Crystal record: Ba3Au3Ag2 (Cmcm)

The starting structure is a calculated one from the Alexandria database (agm005580161).

r2SCAN: meta-GGA DFT (our DFT code), gave the structure
HSE06: hybrid DFT (our DFT code), at the r2SCAN geometry
PBEsol: plane-wave DFT (our DFT code), relaxed for itself
MACE-MPA-0: machine-learned potential, relaxed for itself

Computing times, on virtual CPUs of a shared AMD EPYC server
Method | k-points | One run
r2SCAN (our DFT code) | 7×7×2 | 1.7 min on 2 CPUs
r2SCAN (VASP) | 7×7×2 | not given
PBEsol (our DFT code) | 7×7×2 | 84 s on 2 CPUs
r2SCAN+D3(BJ)-ATM (our DFT code) | 7×7×2 | 55 s on 2 CPUs
HSE06 (our DFT code) | 7×7×2 | 67 s on 16 CPUs
HSE03 (our DFT code) | 7×7×2 | 57 s on 16 CPUs
MACE-MPA-0 | n/a | under 1 s on 1 CPU
One run is the wall time to compute the 16-atom cell from scratch, at fixed geometry with those k-points, plus any analysis of its bands, orbitals and charges, which differs between methods.

HSE06 tends to make a metal's bands too wide and its moments too large, so a GGA is often nearer to measurement. The density of states is a broadened average over interpolated bands, and can be 20% or more from the value at the Fermi level itself.

Formation energy (eV/atom): r2SCAN gives −0.618, PBEsol gives −0.529, MACE-MPA-0 gives −0.568
Volume per atom (Å³): r2SCAN gives 30.10, PBEsol gives 27.84, MACE-MPA-0 gives 31.57
Bulk modulus (GPa): PBEsol gives 42, MACE-MPA-0 gives 27
Density of states within 0.4 eV of E_F (states/eV per atom): r2SCAN gives 0.44, HSE06 gives 0.39, PBEsol gives 0.44
Shear modulus (GPa): PBEsol gives 18, MACE-MPA-0 gives 13
Debye temperature from elasticity (K): PBEsol gives 155, MACE-MPA-0 gives 134
Highest phonon at Γ (cm⁻¹): PBEsol gives 126, MACE-MPA-0 gives 119

It has no band gap in r2SCAN. It has none in HSE06 or HSE03 either.

At 0 K, PBEsol finds no imaginary vibration at the zone centre.

The crystal is orthorhombic, Cmcm (No. 63), with a = 4.794 Å, b = 11.923 Å, c = 16.855 Å. Its sites are Ag 8f (0, 0.3171, 0.1114); Ba 4c (0, 0.1087, 3/4), 8f (0, 0.6145, 0.0941); Au 4c (0, 0.1798, 1/4), 8f (0, 0.0969, 0.5492).